Relaxed structures: MgTi2O5

Films of MgTi2O5 with (001) faces were cut to different thicknesses. Each has the bulk's composition, and bare surfaces. The in-plane lattice was held at the bulk's, and all atoms relaxed.

MgTi2O5 (Cmcm), relaxed in PBE (Quantum ESPRESSO):
{"group": "Cmcm", "cell": {"a": 3.753, "b": 9.815, "c": 10.125}, "sites": [["Mg", "4c", 0, 0.196, 0.75], ["O", "4c", 0, 0.2158, 0.25], ["O", "8f", 0, 0.0461, 0.6128], ["O", "8f", 0, 0.314, 0.5622], ["Ti", "8f", 0, 0.1323, 0.0673]]}

The (001) surface of MgTi2O5 (Cmcm), 5.1 Å film, relaxed in PBE (Quantum ESPRESSO):
8
Lattice="5.2542 0.0009 0 -1.3412 3.5055 0 0 0 16.7927" pbc="T T F"
O 0.911 2.358 6.327
Ti 1.186 0.454 6.671
O 3.553 3.369 6.987
O 2.032 0.777 8.396
Mg 2.247 2.869 8.396
O 3.553 3.369 9.806
Ti 1.186 0.454 10.122
O 0.911 2.358 10.465

The (001) surface of MgTi2O5 (Cmcm), 10.1 Å film, relaxed in PBE (Quantum ESPRESSO):
16
Lattice="5.2542 0.0009 0 -1.3412 3.5055 0 0 0 21.8505" pbc="T T F"
O 0.988 2.387 6.388
Ti 1.236 0.473 6.714
O 3.594 3.385 6.978
Mg 2.202 2.852 8.261
O 2.036 0.779 8.422
O 3.498 3.348 9.781
Ti 1.226 0.469 10.302
O 1.035 2.405 10.303
O 2.878 1.101 11.547
Ti 2.687 3.038 11.549
O 0.415 0.159 12.069
O 1.877 2.727 13.428
Mg 1.71 0.654 13.589
O 0.319 0.122 14.872
Ti 2.677 3.034 15.137
O 2.925 1.119 15.463

The (001) surface of MgTi2O5 (Cmcm), 15.2 Å film, relaxed in PBE (Quantum ESPRESSO):
24
Lattice="5.2542 0.0009 0 -1.3412 3.5055 0 0 0 26.9083" pbc="T T F"
O 0.967 2.379 6.38
Ti 1.216 0.465 6.706
O 3.576 3.377 6.977
Mg 2.187 2.846 8.267
O 2.018 0.772 8.416
O 3.478 3.34 9.782
Ti 1.197 0.458 10.278
O 1.017 2.398 10.308
O 2.86 1.094 11.56
Ti 2.672 3.032 11.591
O 0.403 0.154 12.067
Mg 1.783 0.682 13.454
O 1.917 2.743 13.454
O 0.403 0.154 14.842
O 2.86 1.094 15.348
Ti 2.672 3.032 15.317
Ti 1.197 0.458 16.63
O 1.017 2.398 16.6
O 3.478 3.34 17.126
O 2.018 0.772 18.492
Mg 2.187 2.846 18.641
O 3.576 3.377 19.932
Ti 1.216 0.465 20.202
O 0.967 2.379 20.528
